Relaxed structures: In4P2AsSb

In In4P2AsSb, every In atom was replaced by Al or Ga. Each began in the structure of In4P2AsSb, and the atoms and the lattice relaxed within its symmetry.

Ga4P2AsSb (Pm), relaxed in PBE:
{"group": "Pm", "cell": {"a": 7.041, "b": 4.062, "c": 7.051, "beta": 109.32}, "sites": [["As", "1b", 0.1249, 0.5, 0.8746], ["Ga", "1a", 0.0162, 0, 0.0136], ["Ga", "1a", 0.492, 0, 0.4792], ["Ga", "1b", 0.4925, 0.5, 0.019], ["Ga", "1b", 0.9984, 0.5, 0.491], ["P", "1a", 0.1259, 0, 0.374], ["P", "1b", 0.6245, 0.5, 0.375], ["Sb", "1a", 0.6254, 0, 0.8736]]}

Ga4P2AsSb (Pm), held on the lattice of In4P2AsSb, relaxed in PBE:
{"group": "Pm", "cell": {"a": 7.577, "b": 4.369, "c": 7.594, "beta": 109.33}, "sites": [["As", "1b", 0.1287, 0.5, 0.8806], ["Ga", "1a", 0.0148, 0, 0.0137], ["Ga", "1a", 0.4917, 0, 0.4809], ["Ga", "1b", 0.4932, 0.5, 0.0184], ["Ga", "1b", 0.9993, 0.5, 0.4901], ["P", "1a", 0.1268, 0, 0.3701], ["P", "1b", 0.6202, 0.5, 0.3696], ["Sb", "1a", 0.6252, 0, 0.8766]]}
